Relaxed structures: TiWO5

Films of TiWO5 with (100) faces were cut to different thicknesses. Each has the bulk's composition, and bare surfaces. Indices refer to the conventional cell of the ordered crystal (Pmn21). The in-plane lattice was held at the bulk's, and all atoms relaxed.

TiWO5 (Pmn21), relaxed in PBEsol:
{"group": "Pmn2_1", "cell": {"a": 3.779, "b": 3.865, "c": 12.526}, "sites": [["O", "2a", 0, 0.0124, 0.674], ["O", "2a", 0, 0.4744, 0.1527], ["O", "2a", 0, 0.5006, 0.8524], ["O", "2a", 0, 0.9848, 0.0081], ["O", "2a", 0, 0.9979, 0.3083], ["Ti", "2a", 0, 0.9388, 0.8536], ["W", "2a", 0, 0.9301, 0.1509]]}

The (100) surface of TiWO5 (Pmn21), 3.8 Å film, relaxed in PBEsol:
14
Lattice="3.8647 0 0 0 12.5257 0 0 0 14.8896" pbc="T T F"
O 3.724 3.906 5.953
O 1.81 1.765 6.089
Ti 0.153 1.732 6.568
O 3.802 8.89 6.681
O 1.98 10.699 6.932
O 3.812 12.468 6.995
W 0.211 10.644 7.268
W 3.653 4.381 7.622
O 0.052 6.205 7.894
O 1.885 4.436 7.958
O 0.063 2.627 8.209
Ti 3.712 7.994 8.322
O 2.055 8.028 8.8
O 0.14 10.169 8.937

The (100) surface of TiWO5 (Pmn21), 5.7 Å film, relaxed in PBEsol:
21
Lattice="3.8647 0 0 0 12.5257 0 0 0 16.7793" pbc="T T F"
O 0.028 12.1 5.497
O 1.966 1.627 6.241
Ti 0.268 1.835 6.541
O 0.115 3.673 6.585
O 0.032 9.079 6.81
W 3.672 10.911 6.765
O 1.89 10.873 6.877
O 0.132 1.908 8.39
O 2 4.099 8.39
W 3.782 4.202 8.39
O 0.067 5.983 8.39
O 2.025 7.89 8.39
Ti 3.728 7.956 8.39
O 0.001 11.812 8.39
O 1.89 10.873 9.903
O 0.032 9.079 9.97
W 3.672 10.911 10.014
Ti 0.268 1.835 10.239
O 0.115 3.673 10.194
O 1.966 1.627 10.539
O 0.028 12.1 11.282

The (100) surface of TiWO5 (Pmn21), 7.6 Å film, relaxed in PBEsol:
28
Lattice="3.8647 0 0 0 12.5257 0 0 0 18.6689" pbc="T T F"
O 3.828 3.532 6.088
O 3.802 12.264 6.306
O 1.883 1.607 6.448
Ti 0.193 1.689 6.694
O 3.826 6.16 7.167
O 3.774 9.074 7.238
O 1.93 10.824 7.399
W 0.147 10.895 7.444
W 3.661 4.441 7.626
O 1.886 4.369 7.862
O 0.021 2.442 8.422
Ti 3.628 7.681 8.462
O 1.945 7.471 8.665
O 3.853 11.494 9.123
O 0.012 5.232 9.546
O 1.92 1.208 10.004
Ti 0.237 1.418 10.207
O 3.844 8.705 10.247
O 1.979 10.632 10.807
W 0.203 10.704 11.043
W 3.718 4.632 11.225
O 1.935 4.561 11.27
O 0.091 2.811 11.431
O 0.039 12.422 11.502
Ti 3.672 7.952 11.975
O 1.982 7.87 12.221
O 0.063 6.002 12.363
O 0.037 9.795 12.581

The (100) surface of TiWO5 (Pmn21), 9.4 Å film, relaxed in PBEsol:
35
Lattice="3.8647 0 0 0 12.5257 0 0 0 20.5585" pbc="T T F"
O 1.796 1.893 6.146
O 1.957 10.609 6.068
O 3.783 12.413 6.305
O 3.785 8.819 6.525
Ti 0.129 1.898 6.564
O 3.751 3.881 6.573
W 0.247 10.635 6.56
W 3.612 4.326 8.319
O 3.799 6.151 8.341
Ti 3.652 8.027 8.345
O 0.035 2.227 8.372
O 1.838 4.3 8.436
O 1.956 8.201 8.391
O 0.254 10.596 8.359
O 2.015 1.784 10.279
Ti 0.329 1.871 10.279
O 3.838 3.916 10.279
O 0.065 8.734 10.279
O 2.176 10.633 10.279
W 0.417 10.669 10.279
O 0.161 12.427 10.279
O 1.838 4.3 12.122
O 0.035 2.227 12.187
W 3.612 4.326 12.239
O 3.799 6.151 12.218
Ti 3.652 8.027 12.214
O 1.956 8.201 12.168
O 0.254 10.596 12.199
Ti 0.129 1.898 13.995
O 3.751 3.881 13.985
O 3.785 8.819 14.034
W 0.247 10.635 13.999
O 3.783 12.413 14.253
O 1.796 1.893 14.412
O 1.957 10.609 14.49
